Relaxed structures: TiNb2MoSi8

One point defect at a time was put into TiNb2MoSi8: Si vacancy (next to 1 Mo, 3 Nb, 9 Si and 1 Ti); Si vacancy (next to 1 Mo, 2 Nb, 9 Si and 2 Ti); Nb vacancy. The perfect cell has 24 atoms. Its lattice was held, and the atoms relaxed.

A neutral Si vacancy (next to 1 Mo, 3 Nb, 9 Si and 1 Ti) in TiNb2MoSi8 (C222), 24-atom cell, relaxed in r2SCAN:
23
Lattice="4.1765 4.3019 4.728 -4.1765 4.3019 4.728 4.1765 -4.3019 4.728" pbc="T T T"
Si 0.683 2.125 3.643
Si -2.82 4.284 4.727
Si 1.287 0.019 4.759
Si 3.406 -2.161 5.884
Nb 2.167 2.148 5.906
Si 5.046 2.177 5.904
Si -1.316 4.262 7.049
Si 2.918 0.01 7.091
Si 5.549 0.026 7.102
Si 1.243 4.263 7.06
Mo 4.163 4.311 7.077
Si 0.681 2.126 8.179
Nb 2.059 6.442 8.213
Si 3.373 2.214 8.317
Nb 6.236 2.171 8.306
Si -0.783 6.419 8.254
Si 7.076 -0.009 9.436
Ti 4.158 0.009 9.453
Ti 0.023 4.31 9.457
Si 2.885 4.415 9.573
Si 4.946 2.146 10.616
Nb 2.059 2.153 10.636
Mo 4.198 4.218 11.841

A neutral Si vacancy (next to 1 Mo, 3 Nb, 9 Si and 1 Ti) in TiNb2MoSi8 (C222), 24-atom cell, relaxed in PBEsol:
23
Lattice="4.1325 4.3042 4.7133 -4.1325 4.3042 4.7133 4.1325 -4.3042 4.7133" pbc="T T T"
Si 0.66 2.123 3.638
Si 1.297 0.016 4.74
Si -2.783 4.292 4.706
Si 3.385 -2.159 5.866
Nb 2.139 2.148 5.888
Si 4.995 2.177 5.884
Si -1.309 4.253 7.019
Si 1.262 4.27 7.043
Si 2.869 0.011 7.071
Si 5.492 0.016 7.087
Mo 4.12 4.311 7.055
Si 0.66 2.134 8.15
Si -0.766 6.42 8.23
Nb 2.036 6.448 8.187
Si 3.349 2.215 8.29
Nb 6.17 2.168 8.278
Ti 4.117 0.008 9.423
Si 6.982 -0.01 9.409
Ti 0.023 4.314 9.43
Si 2.846 4.425 9.548
Si 4.878 2.146 10.582
Nb 2.04 2.155 10.604
Mo 4.154 4.227 11.803

A neutral Si vacancy (next to 1 Mo, 2 Nb, 9 Si and 2 Ti) in TiNb2MoSi8 (C222), 24-atom cell, relaxed in r2SCAN:
23
Lattice="4.1765 4.3019 4.728 -4.1765 4.3019 4.728 4.1765 -4.3019 4.728" pbc="T T T"
Mo 0.081 0 2.364
Nb 2.094 -2.147 3.549
Nb -2.091 2.169 3.54
Si 0.791 2.126 3.553
Si 1.288 -0.025 4.766
Ti 4.143 0.001 4.773
Si 2.803 4.306 4.806
Si 3.379 -2.191 5.927
Nb 2.085 2.133 5.916
Si -0.704 2.166 5.909
Si 4.968 2.175 5.903
Si 2.898 0 7.092
Si 5.437 0 7.092
Si -1.18 4.302 7.092
Si 0.761 2.184 8.222
Si 3.379 2.191 8.257
Si -0.704 6.438 8.275
Si 1.288 0.025 9.418
Ti 4.143 -0.001 9.411
Si 2.803 4.298 9.378
Nb 2.094 2.147 10.635
Si 4.937 2.118 10.69
Mo 4.151 4.302 11.82

A neutral Si vacancy (next to 1 Mo, 2 Nb, 9 Si and 2 Ti) in TiNb2MoSi8 (C222), 24-atom cell, relaxed in PBEsol:
23
Lattice="4.1325 4.3042 4.7133 -4.1325 4.3042 4.7133 4.1325 -4.3042 4.7133" pbc="T T T"
Mo 0.076 0 2.357
Nb 2.073 -2.144 3.534
Si 0.768 2.128 3.543
Nb -2.071 2.166 3.527
Si 1.288 -0.024 4.749
Ti 4.1 0.004 4.759
Si 2.752 4.316 4.802
Si 3.367 -2.186 5.905
Nb 2.062 2.138 5.9
Si -0.698 2.159 5.879
Si 4.9 2.176 5.884
Si 2.846 0 7.07
Si 5.404 0 7.07
Si -1.153 4.304 7.07
Si 0.747 2.198 8.195
Si 3.367 2.186 8.235
Si -0.698 6.449 8.261
Si 2.752 4.292 9.338
Si 1.288 0.024 9.391
Ti 4.1 -0.004 9.381
Nb 2.073 2.144 10.606
Si 4.88 2.106 10.658
Mo 4.109 4.304 11.783

A neutral Nb vacancy in TiNb2MoSi8 (C222), 24-atom cell, relaxed in r2SCAN:
23
Lattice="4.1765 4.3019 4.728 -4.1765 4.3019 4.728 4.1765 -4.3019 4.728" pbc="T T T"
Mo 0.019 -0.008 2.374
Nb 2.088 -2.151 3.53
Si 0.724 2.121 3.526
Nb -2.088 2.151 3.562
Si 1.282 -0.004 4.729
Ti 4.141 0.004 4.689
Si 3.405 -2.158 5.907
Si -0.746 2.141 5.903
Nb 2.088 2.151 5.905
Si 4.923 2.161 5.903
Si 5.605 -0.093 7.005
Si -1.429 4.394 7.005
Si 2.936 -0.01 7.088
Si 1.24 4.312 7.088
Si 0.783 2.128 8.317
Si 3.394 2.174 8.317
Si -0.724 6.483 8.254
Ti 4.212 -0.004 9.417
Si 7.071 0.004 9.457
Si 1.467 0.11 9.57
Si 2.71 4.192 9.57
Si 4.948 2.158 10.635
Mo 4.158 4.31 11.83

A neutral Nb vacancy in TiNb2MoSi8 (C222), 24-atom cell, relaxed in PBEsol:
23
Lattice="4.1325 4.3042 4.7133 -4.1325 4.3042 4.7133 4.1325 -4.3042 4.7133" pbc="T T T"
Mo 0.009 -0.009 2.372
Nb 2.066 -2.152 3.517
Si 0.712 2.123 3.52
Nb -2.066 2.152 3.55
Si 1.284 -0.008 4.716
Si 3.397 -2.156 5.886
Si -0.732 2.145 5.886
Nb 2.066 2.152 5.887
Si 4.864 2.16 5.886
Si 5.547 -0.098 6.986
Si -1.415 4.402 6.986
Mo -0.009 0.009 7.085
Si 2.879 -0.012 7.066
Si 1.253 4.316 7.066
Si -0.712 6.486 8.233
Si 0.758 2.141 8.287
Si 3.374 2.163 8.287
Ti 4.164 -0.008 9.389
Si 6.981 0.008 9.429
Ti -0.032 4.312 9.389
Si 1.45 0.108 9.533
Si 2.682 4.196 9.533
Si 4.868 2.156 10.6
